Relaxed structures: Sb2Se3

In Sb2Se3, one Sb atom in 16 (5-fold site) was replaced by Ti or Ge. All runs used one cell of 40 atoms, in which the atoms and the lattice relaxed.

Ti substituting for Sb (5-fold site) in Sb2Se3 (Pnma), 1 in 16, relaxed in PBE+D3(BJ) (VASP):
40
Lattice="0 -7.969 0 11.6887 0 -0.0211 -0.0205 3.9845 11.3077" pbc="T T T"
Sb 1.746 -0.996 0.442
Ti 1.249 -4.981 0.539
Se 7.322 -4.981 0.581
Se 7.371 -0.996 0.592
Se 11.014 -0.996 1.508
Se 10.842 -4.981 1.618
Sb 6.053 -6.973 1.928
Sb 6.053 -2.988 1.928
Se 2.415 -6.74 2.017
Se 2.415 -3.221 2.017
Se 8.353 -2.977 3.41
Se 8.353 0.985 3.41
Sb 0.256 -2.981 3.691
Sb 0.256 0.989 3.691
Se 5.192 -4.981 4.123
Se 5.172 -0.996 4.14
Se 1.552 -4.981 5.04
Se 1.557 -0.996 4.986
Sb 7.6 -4.981 5.201
Sb 7.579 -0.996 5.203
Sb 4.079 -2.992 6.125
Sb 4.079 1 6.125
Se 10.248 -3.001 6.222
Se 10.248 1.009 6.222
Se 6.502 -2.986 7.17
Se 6.502 0.994 7.17
Sb 11.603 -4.981 7.382
Sb 11.532 -0.996 7.503
Se 3.33 -4.981 7.921
Se 3.306 -0.996 7.902
Se 9.208 -0.996 9.003
Se 9.269 2.988 9.018
Sb 5.609 -0.996 9.416
Sb 5.647 2.988 9.414
Se 0.735 -2.808 10.021
Se 0.735 0.816 10.021
Se 4.306 -3.007 10.7
Se 4.306 1.014 10.7
Sb 9.884 -3.005 10.815
Sb 9.884 1.012 10.815

Ge substituting for Sb (5-fold site) in Sb2Se3 (Pnma), 1 in 16, relaxed in PBE+D3(BJ) (VASP):
40
Lattice="0 -7.933 0 11.8428 0 0.0042 0.0037 3.9665 11.1778" pbc="T T T"
Ge 1.772 -4.958 0.549
Se 7.455 -4.958 0.548
Sb 1.798 -0.992 0.483
Se 7.474 -0.992 0.556
Se 11.235 -4.958 1.529
Se 11.204 -0.992 1.531
Sb 6.165 -6.944 1.898
Sb 6.165 -2.972 1.898
Se 2.563 -6.933 2.234
Se 2.563 -2.983 2.234
Se 8.482 -2.974 3.348
Se 8.482 0.99 3.348
Sb 0.257 -2.989 3.683
Sb 0.257 1.006 3.683
Se 5.289 -4.958 4.068
Se 5.291 -0.992 4.068
Se 1.56 -4.958 5.033
Se 1.536 -0.992 5.047
Sb 7.717 -4.958 5.147
Sb 7.719 -0.992 5.156
Sb 4.139 -2.972 6.022
Sb 4.139 0.988 6.022
Se 10.278 -2.978 6.138
Se 10.278 0.994 6.138
Se 6.561 -2.972 7.096
Se 6.561 0.988 7.096
Sb 11.577 -0.992 7.473
Sb 11.591 -4.958 7.562
Se 3.366 -4.958 7.817
Se 3.354 -0.992 7.815
Se 9.268 -0.992 8.947
Se 9.269 2.975 8.955
Sb 5.661 -0.992 9.286
Sb 5.674 2.975 9.305
Se 0.643 -2.979 9.605
Se 0.643 0.996 9.605
Se 4.364 -2.984 10.618
Se 4.364 1.001 10.618
Sb 10.108 -2.955 10.74
Sb 10.108 0.972 10.74
